Cubic K2CaPbI6 from first principles

This crystal was built from Cs2CaPbBr6 (Fm-3m) by replacing Cs by K, then replacing Br by I.

Structure relaxed by HSE06 in the program VASP. Relaxed separately: r2SCAN (VASP) and the machine-learned potential MACE-MPA-0.

Computing times, on virtual CPUs of a shared Intel Xeon server
Method | k-points | One run
HSE06 (VASP) | 2×2×2 | 5.9 min on 2 CPUs
r2SCAN (VASP) | 4×4×4 | 3.3 min on 2 CPUs
SCAN (VASP) | 4×4×4 | 4.7 min on 4 CPUs
MGGAC (VASP) | 4×4×4 | 6.4 min on 1 CPU
DSH (VASP) | 2×2×2 | 7.6 min on 2 CPUs
MACE-MPA-0 | n/a | under 1 s on 1 CPU
One run is the wall time to compute the 10-atom cell from scratch, at fixed geometry with those k-points, plus any analysis of its bands, orbitals and charges, which differs between methods. One run of DSH (VASP) leaves out the run for its permittivity. Semilocal runs correct the energies, forces and stresses of HSE06 (VASP) for a coarse k-mesh, and a single run's time leaves them out.

A machine-learned potential finds that this structure, once disturbed, distorts and gains at least 72 meV per atom. Spin-orbit coupling is left out of the properties listed below, though the crystal holds I and Pb. The formation energy's elemental references include the I2 molecule. Optical values are for the mean permittivity over polarisations, from direct transitions, broadened by 0.1 eV or more, and lack excitons, local fields and phonons. They have a k-mesh of their own (6×6×6), which can leave them a few per cent off. For HSE06 they come from its own bands, often on a coarser mesh. The onset of absorption is not the band gap. In tests on known crystals, it was typically 23% too low in PBEsol and 8% too low in r2SCAN, but 9% too high with the hybrid HSE06. In tests on transparent crystals, the index at 589 nm was typically 11% too high in PBEsol and 6% too high in r2SCAN, and 3 or 4% off with the hybrid HSE06. The HSE06 k-mesh is coarse, which can put its gap about 0.05 eV off.

Property | HSE06 | r2SCAN | MACE-MPA-0
Band gap (eV) | 3.83 | 3.44 | n/a
Formation energy (eV/atom) | −1.385 | −1.510 | −1.344
Volume per atom (Å³) | 48.98 | 48.69 | 50.01
Onset of strong absorption (10 per μm), in eV | 4.07 | 3.72 | n/a
Reflectance at 589 nm (%) | 10.9 | 12.3 | n/a
Refractive index at 589 nm | 1.99 | 2.08 | n/a

In HSE06 the gap is indirect; the valence edge is mainly I p. The hybrid DSH in the program VASP disagrees on the band gap, giving 4.79 eV.

At 0 K, PBEsol in the program VASP finds it unstable, with imaginary vibration at the zone centre (down to 48i cm⁻¹).

The crystal is cubic (Fm-3m). Its primitive cell in POSCAR format:
K2CaPbI6
1.0
0 6.2565 6.2565
6.2565 0 6.2565
6.2565 6.2565 0
Ca I K Pb
1 6 2 1
Direct
0 0 0
0.7533 0.2467 0.2467
0.2467 0.7533 0.7533
0.2467 0.7533 0.2467
0.7533 0.2467 0.7533
0.2467 0.2467 0.7533
0.7533 0.7533 0.2467
0.25 0.25 0.25
0.75 0.75 0.75
0.5 0.5 0.5

Ca has 6 I at 3.09 Å; Pb has 6 I at 3.17 Å.